Relaxed structures: RbScTl2I6

One point defect at a time was put into RbScTl2I6: I vacancy (site 2 of 2); Rb-on-Tl antisite (site 1 of 2); Sc-on-Tl antisite (site 2 of 2). The perfect cell has 30 atoms. Its lattice was held, and the atoms relaxed.

RbScTl2I6 (R3), relaxed in r2SCAN:
{"group": "R3", "cell": {"a": 8.58, "c": 21.988}, "sites": [["I", "9b", 0.0296, 0.2935, 0.565], ["I", "9b", 0.0639, 0.6713, 0.0776], ["Rb", "3a", 0, 0, 0.9994], ["Sc", "3a", 0, 0, 0.491], ["Tl", "3a", 0, 0, 0.2913], ["Tl", "3a", 0, 0, 0.8058]]}

RbScTl2I6 (R3), relaxed in PBEsol:
{"group": "R3", "cell": {"a": 8.41, "c": 21.686}, "sites": [["I", "9b", 0.0643, 0.6744, 0.2571], ["I", "9b", 0.0645, 0.3735, 0.1022], ["Rb", "3a", 0, 0, 0.999], ["Sc", "3a", 0, 0, 0.5097], ["Tl", "3a", 0, 0, 0.1904], ["Tl", "3a", 0, 0, 0.7076]]}

A neutral I vacancy (site 2 of 2) in RbScTl2I6 (R3), 30-atom cell, spin-polarized, relaxed in r2SCAN:
29
Lattice="-8.5796 0 0 -4.2898 -7.4301 0 0 0 21.988" pbc="T T T"
I -3.329 -4.8 1.961
I -6.567 -2.009 2.031
I -2.563 -0.659 1.953
Tl -8.428 -4.97 3.107
Sc -4.106 -2.486 3.731
Tl -8.37 -0.047 4.414
I -5.696 -4.371 5.274
I -10.234 -2.967 5.254
I -4.884 -0.136 5.281
Rb -8.162 -4.961 7.927
I -6.856 -1.546 8.761
I -3.119 -4.854 8.948
I -2.123 -0.652 8.947
Sc -4.148 -7.06 10.251
Tl -4.568 -2.303 10.975
I -5.904 -5.35 11.82
I -6.989 -0.296 12.567
Tl -8.932 -5.088 13.579
I -7.378 -6.906 15.928
I -7.727 -2.883 15.973
I -11.095 -5.185 16.125
Rb -4.428 -2.482 17.392
Tl -0.162 -0.067 17.596
Sc -8.66 -4.981 17.85
I -9.807 -7.156 19.536
I -6.173 -4.951 19.518
I -9.908 -2.876 19.56
Tl -4.267 -2.524 21.571
Rb -8.521 -0.022 21.585

A neutral I vacancy (site 2 of 2) in RbScTl2I6 (R3), 30-atom cell, spin-polarized, relaxed in PBEsol:
29
Lattice="-8.4104 0 0 -4.2052 -7.2836 0 0 0 21.6863" pbc="T T T"
I -3.378 -4.561 1.895
I -6.625 -1.978 1.933
I -2.769 -0.45 1.898
Tl -8.47 -4.762 3.181
Sc -4.217 -2.323 3.647
Tl -4.228 -7.216 4.121
I -5.732 -4.249 5.17
I -1.838 -2.693 5.16
I -5.098 -0.075 5.201
Rb -7.656 -5.24 8.133
I -2.893 -5.008 8.769
I -6.339 -1.804 8.775
I -1.754 -1.087 8.96
Sc -12.157 -7.196 10.189
Tl -4.14 -2.601 10.965
I -5.6 -5.566 11.698
I -6.369 -0.36 12.457
Tl -8.627 -4.927 13.332
I -7.192 -6.608 15.738
I -7.714 -2.654 15.742
I -10.881 -5.051 15.801
Rb -4.402 -2.343 17.001
Tl -4.368 -7.215 17.414
Sc -8.564 -4.764 17.569
I -9.683 -6.92 19.212
I -6.138 -4.681 19.224
I -9.85 -2.719 19.223
Tl -4.312 -2.328 21.214
Rb -4.292 -7.196 21.278

A neutral Rb-on-Tl antisite (site 1 of 2) in RbScTl2I6 (R3), 30-atom cell, relaxed in r2SCAN:
30
Lattice="-8.5796 0 0 -4.2898 -7.4301 0 0 0 21.988" pbc="T T T"
Rb 0 0 0.247
I -3.04 -4.411 1.606
I -6.59 -2.591 1.606
I -3.239 -0.427 1.606
Tl -8.58 -4.953 3.071
Sc -4.29 -2.477 3.387
I -5.628 -4.463 5.035
I -1.9 -2.642 5.035
I -5.341 -0.325 5.035
Tl 0 0 6.351
Rb -8.58 -4.953 7.27
I -3.142 -5.394 8.978
I -7.39 -2.012 8.978
I -2.337 -0.024 8.978
Tl -4.29 -2.477 10.375
Sc 0 0 10.737
I -5.391 -5.3 12.366
I -1.294 -2.019 12.366
I -6.184 -0.111 12.366
Tl -8.58 -4.953 13.984
Rb -4.29 -2.477 14.424
I -7.802 -7.162 16.552
I -10.881 -4.522 16.552
I -7.056 -3.176 16.552
Rb 0 0 17.431
Sc -8.58 -4.953 18.327
I -10.115 -6.8 19.911
I -6.213 -5.36 19.911
I -9.411 -2.7 19.911
Tl -4.29 -2.477 20.887

A neutral Rb-on-Tl antisite (site 1 of 2) in RbScTl2I6 (R3), 30-atom cell, relaxed in PBEsol:
30
Lattice="-8.4104 0 0 -4.2052 -7.2836 0 0 0 21.6863" pbc="T T T"
Rb 0 0 0.344
I -2.888 -4.272 1.545
I -6.461 -2.646 1.545
I -3.267 -0.365 1.545
Tl -8.41 -4.856 3.116
Sc -4.205 -2.428 3.322
I -5.511 -4.391 4.963
I -1.853 -2.577 4.963
I -5.252 -0.316 4.963
Tl 0 0 6.236
Rb -8.41 -4.856 7.258
I -3.206 -5.216 8.777
I -7.119 -1.899 8.777
I -2.29 -0.169 8.777
Tl -4.205 -2.428 10.301
Sc 0 0 10.539
I -5.378 -5.216 12.132
I -1.204 -2.05 12.132
I -6.033 -0.018 12.132
Tl -8.41 -4.856 13.867
Rb -4.205 -2.428 14.171
I -7.667 -7.041 16.348
I -10.675 -4.406 16.348
I -6.889 -3.12 16.348
Rb 0 0 17.235
Sc -8.41 -4.856 18.111
I -9.923 -6.683 19.674
I -6.071 -5.252 19.674
I -9.237 -2.632 19.674
Tl -4.205 -2.428 20.63

A neutral Sc-on-Tl antisite (site 2 of 2) in RbScTl2I6 (R3), 30-atom cell, spin-polarized, relaxed in r2SCAN:
30
Lattice="-8.5796 0 0 -4.2898 -7.4301 0 0 0 21.988" pbc="T T T"
Rb 0 0 0.578
I -2.802 -4.261 1.747
I -6.579 -2.873 1.747
I -3.488 -0.296 1.747
Tl -8.58 -4.953 3.241
Sc -4.29 -2.477 3.606
I -5.114 -4.989 5.219
I -1.702 -1.934 5.219
I -6.054 -0.507 5.219
Rb -8.58 -4.953 6.788
Sc 0 0 6.929
I -6.641 -7.219 8.703
I -11.511 -5.499 8.703
I -7.587 -2.142 8.703
Tl -4.29 -2.477 10.159
Sc 0 0 10.471
I -5.289 -5.177 12.107
I -1.451 -1.992 12.107
I -6.129 -0.261 12.107
Tl -8.58 -4.953 13.911
Rb -4.29 -2.477 14.479
I -7.602 -7.078 16.511
I -10.909 -4.738 16.511
I -7.228 -3.044 16.511
Tl 0 0 17.784
Sc -8.58 -4.953 18.29
I -10.109 -6.828 19.907
I -6.191 -5.341 19.907
I -9.438 -2.691 19.907
Tl -4.29 -2.477 21.015

A neutral Sc-on-Tl antisite (site 2 of 2) in RbScTl2I6 (R3), 30-atom cell, spin-polarized, relaxed in PBEsol:
30
Lattice="-8.4104 0 0 -4.2052 -7.2836 0 0 0 21.6863" pbc="T T T"
Rb 0 0 0.592
I -2.712 -4.141 1.717
I -6.436 -2.865 1.717
I -3.468 -0.278 1.717
Tl -8.41 -4.856 3.265
Sc -4.205 -2.428 3.556
I -5.016 -4.894 5.084
I -1.665 -1.897 5.084
I -5.935 -0.493 5.084
Rb -8.41 -4.856 6.786
Sc 0 0 6.758
I -6.512 -7.204 8.545
I -11.393 -5.326 8.545
I -7.326 -2.037 8.545
Tl -4.205 -2.428 10.1
Sc 0 0 10.317
I -5.256 -5.094 11.926
I -1.371 -2.005 11.926
I -5.988 -0.185 11.926
Tl -8.41 -4.856 13.759
Rb -4.205 -2.428 14.295
I -7.372 -6.913 16.279
I -10.711 -4.726 16.279
I -7.148 -2.928 16.279
Tl 0 0 17.622
Sc -8.41 -4.856 18.042
I -9.882 -6.736 19.65
I -6.046 -5.19 19.65
I -9.303 -2.641 19.65
Tl -4.205 -2.428 20.748
